Relaxed structures: PdSnS4

One point defect at a time was put into PdSnS4: Sn-on-Pd antisite; S-on-Sn antisite; S interstitial. The perfect cell has 36 atoms. Its lattice was held, and the atoms relaxed.

PdSnS4 (C2/m), relaxed in r2SCAN+D3(BJ):
{"group": "C2/m", "cell": {"a": 11.251, "b": 3.603, "c": 6.184, "beta": 100.67}, "sites": [["Pd", "2a", 0, 0, 0], ["S", "4i", 0.1183, 0.5, 0.8929], ["S", "4i", 0.127, 0, 0.3574], ["Sn", "2d", 0, 0.5, 0.5]]}

PdSnS4 (C2/m), relaxed in rVV10:
{"group": "C2/m", "cell": {"a": 11.191, "b": 3.681, "c": 6.316, "beta": 101.05}, "sites": [["Pd", "2a", 0, 0, 0], ["S", "4i", 0.1211, 0.5, 0.8947], ["S", "4i", 0.13, 0, 0.3577], ["Sn", "2d", 0, 0.5, 0.5]]}

PdSnS4 (C2/m), relaxed in r2SCAN+rVV10:
{"group": "C2/m", "cell": {"a": 11.288, "b": 3.605, "c": 6.189, "beta": 100.64}, "sites": [["Pd", "2a", 0, 0, 0], ["S", "4i", 0.1181, 0.5, 0.8929], ["S", "4i", 0.1268, 0, 0.3572], ["Sn", "2d", 0, 0.5, 0.5]]}

A neutral Sn-on-Pd antisite in PdSnS4 (C2/m), 36-atom cell, relaxed in r2SCAN+D3(BJ):
{"group": "C2/m", "cell": {"a": 15.1, "b": 10.809, "c": 11.251, "beta": 126.4}, "sites": [["Pd", "2d", 0, 0.5, 0.5], ["Pd", "4g", 0, 0.3338, 0], ["Pd", "4h", 0, 0.1659, 0.5], ["S", "4i", 0.0534, 0, 0.6729], ["S", "4i", 0.0539, 0.5, 0.1718], ["S", "4i", 0.1791, 0.5, 0.5521], ["S", "4i", 0.1917, 0, 0.0574], ["S", "8j", 0.0526, 0.3327, 0.6704], ["S", "8j", 0.0581, 0.1766, 0.1834], ["S", "8j", 0.1782, 0.3324, 0.0511], ["S", "8j", 0.1786, 0.1655, 0.5525], ["Sn", "2a", 0, 0, 0], ["Sn", "4i", 0.2496, 0, 0.751], ["Sn", "8j", 0.2486, 0.3324, 0.7487]]}

A neutral Sn-on-Pd antisite in PdSnS4 (C2/m), 36-atom cell, relaxed in rVV10:
{"group": "C2/m", "cell": {"a": 15.186, "b": 11.044, "c": 11.191, "beta": 125.27}, "sites": [["Pd", "2d", 0, 0.5, 0.5], ["Pd", "4g", 0, 0.3336, 0], ["Pd", "4h", 0, 0.1659, 0.5], ["S", "4i", 0.0525, 0, 0.6749], ["S", "4i", 0.0531, 0.5, 0.1738], ["S", "4i", 0.1793, 0.5, 0.5492], ["S", "4i", 0.1923, 0, 0.0547], ["S", "8j", 0.0517, 0.3328, 0.6722], ["S", "8j", 0.0574, 0.1769, 0.1854], ["S", "8j", 0.1783, 0.3321, 0.0481], ["S", "8j", 0.1788, 0.1654, 0.5499], ["Sn", "2a", 0, 0, 0], ["Sn", "4i", 0.2497, 0, 0.7512], ["Sn", "8j", 0.2483, 0.3324, 0.7486]]}

A neutral Sn-on-Pd antisite in PdSnS4 (C2/m), 36-atom cell, relaxed in r2SCAN+rVV10:
{"group": "C2/m", "cell": {"a": 15.133, "b": 10.815, "c": 11.288, "beta": 126.5}, "sites": [["Pd", "2d", 0, 0.5, 0.5], ["Pd", "4g", 0, 0.3339, 0], ["Pd", "4h", 0, 0.1659, 0.5], ["S", "4i", 0.0534, 0, 0.6727], ["S", "4i", 0.0539, 0.5, 0.1716], ["S", "4i", 0.179, 0.5, 0.5523], ["S", "4i", 0.1916, 0, 0.0575], ["S", "8j", 0.0526, 0.3327, 0.6702], ["S", "8j", 0.0582, 0.1767, 0.1833], ["S", "8j", 0.1781, 0.3324, 0.0512], ["S", "8j", 0.1785, 0.1655, 0.5527], ["Sn", "2a", 0, 0, 0], ["Sn", "4i", 0.2496, 0, 0.7509], ["Sn", "8j", 0.2486, 0.3324, 0.7488]]}

A neutral S-on-Sn antisite in PdSnS4 (C2/m), 36-atom cell, relaxed in r2SCAN+D3(BJ):
{"group": "C2/m", "cell": {"a": 15.1, "b": 10.809, "c": 11.251, "beta": 126.4}, "sites": [["Pd", "4i", 0.2496, 0, 0.2507], ["Pd", "8j", 0.248, 0.3349, 0.2478], ["S", "2b", 0, 0.5, 0], ["S", "4i", 0.0709, 0, 0.1978], ["S", "4i", 0.0715, 0.5, 0.6973], ["S", "4i", 0.1879, 0.5, 0.072], ["S", "4i", 0.1971, 0, 0.5791], ["S", "8j", 0.0678, 0.3425, 0.1914], ["S", "8j", 0.0729, 0.1659, 0.6996], ["S", "8j", 0.196, 0.1665, 0.0785], ["S", "8j", 0.1977, 0.3314, 0.5792], ["Sn", "2c", 0, 0, 0.5], ["Sn", "4g", 0, 0.1694, 0], ["Sn", "4h", 0, 0.3328, 0.5]]}

A neutral S-on-Sn antisite in PdSnS4 (C2/m), 36-atom cell, relaxed in rVV10:
{"group": "C2/m", "cell": {"a": 15.186, "b": 11.044, "c": 11.191, "beta": 125.27}, "sites": [["Pd", "4i", 0.2497, 0, 0.2503], ["Pd", "8j", 0.2486, 0.3347, 0.2479], ["S", "2b", 0, 0.5, 0], ["S", "4i", 0.0709, 0, 0.2008], ["S", "4i", 0.0713, 0.5, 0.7005], ["S", "4i", 0.1895, 0.5, 0.0705], ["S", "4i", 0.1979, 0, 0.5774], ["S", "8j", 0.0683, 0.3422, 0.1947], ["S", "8j", 0.0723, 0.166, 0.7025], ["S", "8j", 0.1969, 0.1665, 0.0762], ["S", "8j", 0.1986, 0.3317, 0.5775], ["Sn", "2c", 0, 0, 0.5], ["Sn", "4g", 0, 0.1695, 0], ["Sn", "4h", 0, 0.3329, 0.5]]}

A neutral S-on-Sn antisite in PdSnS4 (C2/m), 36-atom cell, relaxed in r2SCAN+rVV10:
{"group": "C2/m", "cell": {"a": 15.133, "b": 10.815, "c": 11.288, "beta": 126.5}, "sites": [["Pd", "4i", 0.2496, 0, 0.2507], ["Pd", "8j", 0.248, 0.3349, 0.2479], ["S", "2b", 0, 0.5, 0], ["S", "4i", 0.071, 0, 0.1977], ["S", "4i", 0.0716, 0.5, 0.6972], ["S", "4i", 0.1881, 0.5, 0.0722], ["S", "4i", 0.1971, 0, 0.5792], ["S", "8j", 0.0679, 0.3424, 0.1913], ["S", "8j", 0.0731, 0.1659, 0.6995], ["S", "8j", 0.196, 0.1665, 0.0787], ["S", "8j", 0.1977, 0.3314, 0.5794], ["Sn", "2c", 0, 0, 0.5], ["Sn", "4g", 0, 0.1694, 0], ["Sn", "4h", 0, 0.3327, 0.5]]}

A neutral S interstitial in PdSnS4 (C2/m), 36-atom cell, relaxed in r2SCAN+D3(BJ):
37
Lattice="-4.5539 5.4046 -6.0222 4.5539 5.4046 6.0222 6.6966 5.4046 -6.1594" pbc="T T T"
S 3.241 10.737 -10.176
Sn 1.516 8.924 -9.113
S 2.677 9.302 -6.956
Pd 6.693 12.576 -6.16
Pd 1.109 7.227 -6.105
S 5.281 7.186 -5.471
S -0.378 8.997 -5.517
S 5.233 14.377 -5.502
S 5.286 10.769 -5.446
S -0.444 5.377 -5.29
S -1.973 4.024 -4.379
S 2.112 7.247 -3.963
S 2.074 10.762 -3.975
S 7.706 12.565 -3.986
S 2.132 3.561 -3.948
S 7.733 8.93 -3.804
Sn 0.388 8.983 -3.15
Sn 6.153 10.796 -3.059
Sn 0.707 5.427 -2.956
Sn 5.94 7.373 -3.044
S 4.571 5.413 -2.275
S -1.057 7.109 -2.162
S 4.436 9.089 -2.163
S 4.545 12.582 -2.197
S -0.944 3.622 -2.047
S 7.008 7.221 -0.752
S 1.346 9.001 -0.833
S 1.463 1.764 -0.689
S 7.019 10.802 -0.687
S 1.501 5.376 -0.574
Pd 5.602 5.407 -0.111
Pd 5.567 9.001 -0.034
Pd 0.073 3.562 0.075
S 4.132 7.183 0.628
Sn 5.104 7.164 2.977
S 3.431 5.426 3.796
Pd 4.516 5.37 5.94

A neutral S interstitial in PdSnS4 (C2/m), 36-atom cell, relaxed in rVV10:
37
Lattice="-4.4956 5.5218 -6.1189 4.4956 5.5218 6.1189 6.6934 5.5218 -6.3208" pbc="T T T"
S 3.27 10.972 -10.39
Sn 1.517 9.12 -9.318
S 2.713 9.467 -7.105
Pd 6.668 12.845 -6.328
Pd 1.153 7.393 -6.233
S 5.174 14.688 -5.67
S 5.239 7.353 -5.625
S -0.367 9.193 -5.632
S 5.243 10.993 -5.6
S -0.381 5.497 -5.419
S -1.949 4.098 -4.456
S 2.173 7.421 -4.057
S 2.133 10.99 -4.064
S 7.692 12.838 -4.116
S 2.206 3.636 -4.038
S 7.734 9.122 -3.918
Sn 0.394 9.181 -3.21
Sn 6.127 11.031 -3.161
Sn 5.899 7.536 -3.137
Sn 0.759 5.55 -3.013
S 4.508 5.534 -2.329
S 4.487 12.853 -2.251
S -1.07 7.25 -2.221
S 4.388 9.288 -2.218
S -0.932 3.701 -2.085
S 7.017 7.366 -0.809
S 1.346 9.197 -0.842
S 1.487 1.797 -0.682
S 7.026 11.048 -0.739
S 1.526 5.498 -0.566
Pd 5.583 5.521 -0.142
Pd 5.569 9.195 -0.065
Pd 0.075 3.64 0.085
S 4.107 7.342 0.612
Sn 5.089 7.32 3.017
S 3.357 5.56 3.837
Pd 4.43 5.491 6.031

A neutral S interstitial in PdSnS4 (C2/m), 36-atom cell, relaxed in r2SCAN+rVV10:
37
Lattice="-4.5715 5.4077 -6.0291 4.5715 5.4077 6.0291 6.7154 5.4077 -6.1611" pbc="T T T"
S 3.247 10.744 -10.183
Sn 1.519 8.93 -9.12
S 2.678 9.304 -6.957
Pd 6.712 12.583 -6.162
Pd 1.11 7.231 -6.109
S 5.299 7.189 -5.472
S -0.381 9.002 -5.522
S 5.251 14.386 -5.504
S 5.304 10.775 -5.447
S -0.445 5.384 -5.297
S -1.982 4.026 -4.384
S 2.134 3.563 -3.952
S 2.115 7.252 -3.966
S 2.076 10.769 -3.978
S 7.729 12.571 -3.987
S 7.754 8.935 -3.805
Sn 0.388 8.989 -3.152
Sn 6.173 10.802 -3.059
Sn 0.705 5.43 -2.96
Sn 5.958 7.377 -3.043
S 4.587 5.415 -2.273
S -1.06 7.114 -2.162
S 4.451 9.095 -2.162
S 4.562 12.59 -2.196
S -0.947 3.624 -2.046
S 1.349 9.006 -0.833
S 1.466 1.765 -0.69
S 7.027 7.225 -0.748
S 7.04 10.808 -0.685
S 1.503 5.379 -0.575
Pd 5.619 5.41 -0.108
Pd 5.584 9.007 -0.032
Pd 0.074 3.564 0.075
S 4.148 7.187 0.629
Sn 5.12 7.169 2.982
S 3.445 5.429 3.803
Pd 4.535 5.372 5.948
